Crystal record: Ag4SiCO6 (C2)

Ag4SiCO6 was derived from Li4SiCO6 (C2; itself made from K2CO3 by substitution) by replacing Li by Ag.

Quantum ESPRESSO relaxed the cell in PBE, with GBRV 1.5 ultrasoft PBE pseudopotentials, cutoffs of 50 Ry for the orbitals and 400 Ry for the density, and Gaussian smearing of 0.02 eV. That geometry also served for the hybrid HSE03 (VASP) and LAK (VASP).

Computing times, on virtual CPUs of a shared server
Method | k-points | One run
PBE (Quantum ESPRESSO) | 5×5×5 | 3.9 min on 8 CPUs
LAK (VASP) | 5×5×5 | not given
HSE03 (VASP) | 3×3×3 | not given
One run is the wall time to compute the 12-atom cell from scratch, at fixed geometry with those k-points, plus any analysis of its bands, orbitals and charges, which differs between methods.

An atom moved by 1.5 Å as the cell relaxed, so its bonds may not be those that it was built with. A machine-learned potential finds that this structure, once disturbed, distorts and gains at least 72 meV per atom. The formation energy's elemental references include diamond-cubic C.

The crystal is monoclinic (C2). Its primitive cell in fractional coordinates:
a, b, c = 6.126, 6.126, 6.456 Å; α, β, γ = 106.45°, 106.45°, 111.43°
Ag 0.2893 0.7107 0.5
Ag 0.5897 0.4103 0
Ag 0.035 0.977 0.2663
Ag 0.023 0.965 0.7337
C 0.2896 0.7104 0
O 0.7699 0.4664 0.3768
O 0.883 0.117 0.5
O 0.1579 0.8421 0
O 0.3167 0.6125 0.1503
O 0.5336 0.2301 0.6232
O 0.3875 0.6833 0.8497
Si 0.7249 0.2751 0.5

Band gap (eV): PBE gives 0.71, HSE03 gives 1.92, LAK gives 1.15
Formation energy (eV/atom): PBE gives −0.887
Volume per atom (Å³): PBE gives 16.25
Harmonic-mean electron mass (m_e): PBE gives 0.550

In PBE the gap is indirect; the valence edge is mainly O p and Ag d; the conduction edge is mainly Ag s and Ag d. Local-orbital WC in the program SIESTA has no result, as its relaxation didn't settle in 14 steps. The machine-learned potential MACE-MPA-0 has no result, as it relaxes the crystal to another structure.